Relaxed structures: LuNbO4

In LuNbO4, one Lu atom in 4 was replaced by Cd, Sn or Pb. All runs used one cell of 24 atoms, in which the atoms and the lattice relaxed.

LuNbO4 (C2/c), relaxed in r2SCAN+rVV10:
{"group": "C2/c", "cell": {"a": 6.989, "b": 10.778, "c": 5.04, "beta": 132.14}, "sites": [["Lu", "4e", 0, 0.1283, 0.75], ["Nb", "4e", 0, 0.3904, 0.25], ["O", "8f", 0.1659, 0.2872, 0.1641], ["O", "8f", 0.2498, 0.468, 0.7085]]}

Cd substituting for Lu in LuNbO4 (C2/c), 1 in 4, spin-polarized, relaxed in r2SCAN:
24
Lattice="0.1057 -5.4306 3.7325 0.1057 5.4306 3.7325 -7.086 0 -0.0048" pbc="T T T"
O -2.446 -0.35 0.763
Nb -4.402 1.216 0.93
O -6.358 -0.35 1.098
O -1.09 3.131 2.459
O -4.65 -2.313 2.567
O -4.211 0.291 2.576
Lu -2.583 -1.382 2.805
Nb -6.121 -1.22 2.787
Lu -6.116 4.049 2.788
O -0.995 0.375 2.959
O -4.049 3.117 3.025
O -0.523 -2.3 3.138
O -2.808 -3.135 4.339
O -6.412 2.363 4.342
O -5.979 -0.368 4.475
Lu -0.754 -4.045 4.665
Nb -0.754 1.221 4.665
Cd -4.297 1.394 4.663
O -2.615 -0.368 4.851
O -5.785 -3.135 4.986
O -2.181 2.363 4.983
O -0.512 0.375 6.371
Nb -2.472 -1.22 6.538
O -4.382 0.291 6.75

Cd substituting for Lu in LuNbO4 (C2/c), 1 in 4, spin-polarized, relaxed in PBEsol:
24
Lattice="0.1171 -5.4025 3.7414 0.1171 5.4025 3.7414 -7.0018 0 -0.0289" pbc="T T T"
O -2.452 -0.333 0.782
Nb -4.347 1.164 0.917
O -6.242 -0.333 1.053
O -4.6 -2.298 2.547
O -1.076 3.106 2.453
O -4.18 0.284 2.603
Lu -2.547 -1.386 2.806
Nb -6.05 -1.175 2.774
Lu -6.03 4.016 2.77
O -0.935 0.353 2.94
O -3.976 3.105 3.029
O -0.499 -2.297 3.152
O -2.777 -3.116 4.331
O -6.332 2.352 4.317
O -5.926 -0.356 4.488
Lu -0.729 -4.014 4.673
Nb -0.729 1.176 4.673
Cd -4.23 1.41 4.659
O -2.533 -0.356 4.829
O -5.683 -3.116 4.986
O -2.127 2.352 5
O -0.522 0.353 6.406
Nb -2.41 -1.175 6.544
O -4.28 0.284 6.714

Cd substituting for Lu in LuNbO4 (C2/c), 1 in 4, spin-polarized, relaxed in r2SCAN+rVV10:
24
Lattice="0.1054 -5.4025 3.7224 0.1054 5.4025 3.7224 -7.057 0 -0.0052" pbc="T T T"
O -2.448 -0.342 0.769
Nb -4.384 1.205 0.927
O -6.32 -0.342 1.085
O -1.082 3.108 2.458
O -4.629 -2.312 2.566
O -4.205 0.286 2.579
Lu -2.574 -1.376 2.798
Nb -6.096 -1.211 2.776
Lu -6.089 4.026 2.779
O -0.98 0.368 2.945
O -4.034 3.09 3.011
O -0.524 -2.295 3.124
O -2.795 -3.11 4.332
O -6.381 2.36 4.339
O -5.964 -0.361 4.468
Cd -4.279 1.385 4.65
Lu -0.75 -4.022 4.652
Nb -0.75 1.212 4.652
O -2.594 -0.361 4.831
O -5.763 -3.11 4.967
O -2.177 2.36 4.96
O -0.521 0.368 6.36
Nb -2.462 -1.211 6.523
O -4.352 0.286 6.721

Sn substituting for Lu in LuNbO4 (C2/c), 1 in 4, relaxed in r2SCAN:
24
Lattice="0.1217 -5.4291 3.766 0.1217 5.4291 3.766 -6.9577 0 -0.0391" pbc="T T T"
O -2.483 -0.346 0.797
Nb -4.318 1.152 0.917
O -6.154 -0.346 1.037
O -4.555 -2.265 2.452
O -1.076 3.115 2.505
O -4.14 0.378 2.696
Lu -2.514 -1.399 2.816
Nb -6.022 -1.159 2.785
Lu -6 4.03 2.784
O -0.885 0.336 2.933
O -0.481 -2.314 3.134
O -3.959 3.165 3.148
O -2.77 -3.135 4.361
O -6.222 2.271 4.355
O -5.891 -0.369 4.532
Lu -0.718 -4.024 4.703
Nb -0.718 1.102 4.703
Sn -4.196 1.486 4.683
O -2.502 -0.369 4.834
O -5.623 -3.135 5.006
O -2.171 2.271 5.011
O -0.551 0.336 6.472
Nb -2.371 -1.159 6.581
O -4.253 0.378 6.67

Sn substituting for Lu in LuNbO4 (C2/c), 1 in 4, relaxed in PBEsol:
24
Lattice="0.1226 -5.4058 3.7673 0.1226 5.4058 3.7673 -6.9109 0 -0.0424" pbc="T T T"
O -2.471 -0.338 0.807
Nb -4.289 1.132 0.915
O -6.106 -0.338 1.024
O -4.528 -2.261 2.458
O -1.074 3.1 2.494
O -4.125 0.356 2.695
Lu -2.493 -1.399 2.814
Nb -5.978 -1.135 2.782
Lu -5.962 4.007 2.783
O -0.867 0.33 2.924
O -0.469 -2.306 3.146
O -3.927 3.145 3.14
O -6.191 2.274 4.348
O -2.752 -3.118 4.352
O -5.858 -0.355 4.543
Lu -0.711 -4.001 4.704
Nb -0.711 1.083 4.704
Sn -4.166 1.474 4.683
O -2.474 -0.355 4.822
O -5.58 -3.118 5.014
O -2.141 2.274 5.018
O -0.554 0.33 6.483
Nb -2.354 -1.135 6.583
O -4.207 0.356 6.671

Sn substituting for Lu in LuNbO4 (C2/c), 1 in 4, relaxed in r2SCAN+rVV10:
24
Lattice="0.1183 -5.3983 3.756 0.1183 5.3983 3.756 -6.9361 0 -0.0335" pbc="T T T"
O -2.481 -0.339 0.8
Nb -4.305 1.149 0.918
O -6.13 -0.339 1.036
O -4.541 -2.264 2.453
O -1.074 3.087 2.503
O -4.133 0.372 2.696
Lu -2.508 -1.392 2.808
Nb -6.003 -1.154 2.784
Lu -5.985 4.006 2.784
O -0.88 0.33 2.924
O -0.483 -2.311 3.123
O -3.952 3.134 3.14
O -2.762 -3.105 4.356
O -6.2 2.267 4.351
O -5.868 -0.357 4.53
Lu -0.719 -4.002 4.691
Nb -0.719 1.1 4.691
Sn -4.187 1.466 4.674
O -2.506 -0.357 4.818
O -5.613 -3.105 4.993
O -2.175 2.267 4.997
O -0.558 0.33 6.458
Nb -2.372 -1.154 6.565
O -4.241 0.372 6.653

Sn substituting for Lu in LuNbO4 (C2/c), 1 in 4, relaxed in HSE06:
24
Lattice="0.132 -5.4437 3.778 0.132 5.4437 3.778 -6.9259 0 -0.0593" pbc="T T T"
O -2.478 -0.349 0.792
Nb -4.296 1.133 0.907
O -6.113 -0.349 1.023
O -4.544 -2.255 2.438
O -1.08 3.143 2.507
O -4.131 0.377 2.687
Lu -2.496 -1.407 2.818
Nb -5.988 -1.137 2.776
Lu -5.963 4.037 2.775
O -0.858 0.34 2.937
O -0.453 -2.301 3.145
O -3.915 3.189 3.155
O -6.194 2.255 4.35
O -2.76 -3.161 4.36
O -5.875 -0.375 4.53
Lu -0.701 -4.028 4.715
Nb -0.701 1.074 4.715
Sn -4.164 1.516 4.685
O -2.453 -0.375 4.841
O -5.567 -3.161 5.011
O -2.133 2.255 5.021
O -0.543 0.34 6.493
Nb -2.34 -1.137 6.595
O -4.197 0.377 6.684

Pb substituting for Lu in LuNbO4 (C2/c), 1 in 4, relaxed in r2SCAN:
24
Lattice="0.1224 -5.4793 3.7856 0.1224 5.4793 3.7856 -7.0266 0 -0.0386" pbc="T T T"
O -2.448 -0.373 0.784
Nb -4.361 1.193 0.922
O -6.274 -0.373 1.06
O -1.087 3.169 2.481
O -4.606 -2.268 2.563
O -4.167 0.323 2.625
Lu -2.527 -1.408 2.829
Nb -6.091 -1.181 2.792
Lu -6.072 4.071 2.802
O -0.93 0.367 2.966
O -3.994 3.211 3.068
O -0.486 -2.31 3.188
O -2.784 -3.192 4.362
O -6.364 2.349 4.366
O -5.968 -0.373 4.539
Lu -0.725 -4.072 4.727
Nb -0.725 1.13 4.727
Pb -4.239 1.441 4.708
O -2.509 -0.373 4.877
O -2.113 2.349 5.049
O -5.693 -3.192 5.054
O -0.52 0.367 6.488
Nb -2.386 -1.181 6.624
O -4.311 0.323 6.791

Pb substituting for Lu in LuNbO4 (C2/c), 1 in 4, relaxed in PBEsol:
24
Lattice="0.1267 -5.4518 3.7868 0.1267 5.4518 3.7868 -6.9676 0 -0.0483" pbc="T T T"
O -2.446 -0.359 0.798
Nb -4.323 1.163 0.917
O -6.201 -0.359 1.035
O -1.081 3.148 2.474
O -4.568 -2.26 2.556
O -4.146 0.309 2.635
Lu -2.501 -1.408 2.828
Nb -6.037 -1.151 2.783
Lu -6.018 4.043 2.792
O -0.899 0.354 2.951
O -3.952 3.192 3.064
O -0.471 -2.304 3.194
O -2.76 -3.172 4.353
O -6.312 2.344 4.352
O -5.929 -0.364 4.546
Lu -0.713 -4.044 4.727
Nb -0.713 1.101 4.727
Pb -4.196 1.445 4.703
O -2.463 -0.364 4.86
O -5.633 -3.172 5.054
O -2.081 2.344 5.055
O -0.526 0.354 6.504
Nb -2.356 -1.151 6.624
O -4.247 0.309 6.772

Pb substituting for Lu in LuNbO4 (C2/c), 1 in 4, relaxed in r2SCAN+rVV10:
24
Lattice="0.1209 -5.4484 3.7757 0.1209 5.4484 3.7757 -7.0018 0 -0.0364" pbc="T T T"
O -2.447 -0.364 0.789
Nb -4.346 1.187 0.921
O -6.245 -0.364 1.053
O -1.082 3.143 2.477
O -4.589 -2.27 2.562
O -4.161 0.315 2.625
Lu -2.52 -1.401 2.823
Nb -6.069 -1.175 2.784
Lu -6.051 4.048 2.795
O -0.922 0.361 2.954
O -3.982 3.179 3.056
O -0.487 -2.305 3.177
O -2.773 -3.164 4.354
O -6.338 2.347 4.364
O -5.951 -0.366 4.533
Lu -0.724 -4.047 4.715
Nb -0.724 1.126 4.715
Pb -4.225 1.432 4.697
O -2.499 -0.366 4.861
O -5.677 -3.164 5.04
O -2.112 2.347 5.03
O -0.526 0.361 6.476
Nb -2.381 -1.175 6.609
O -4.289 0.315 6.769

Pb substituting for Lu in LuNbO4 (C2/c), 1 in 4, relaxed in HSE06:
24
Lattice="0.1317 -5.4899 3.7956 0.1317 5.4899 3.7956 -6.9857 0 -0.0572" pbc="T T T"
O -2.451 -0.373 0.781
Nb -4.333 1.167 0.913
O -6.215 -0.373 1.046
O -4.589 -2.253 2.537
O -1.089 3.191 2.487
O -4.151 0.334 2.631
Lu -2.508 -1.416 2.83
Nb -6.047 -1.158 2.785
Lu -6.026 4.074 2.792
O -0.9 0.364 2.97
O -3.946 3.237 3.085
O -0.46 -2.299 3.192
O -2.775 -3.213 4.364
O -6.32 2.323 4.36
O -5.932 -0.374 4.537
Lu -0.709 -4.073 4.737
Nb -0.709 1.102 4.737
Pb -4.201 1.459 4.709
O -2.471 -0.374 4.881
O -5.628 -3.213 5.054
O -2.083 2.323 5.058
O -0.517 0.364 6.504
Nb -2.356 -1.158 6.633
O -4.252 0.334 6.787
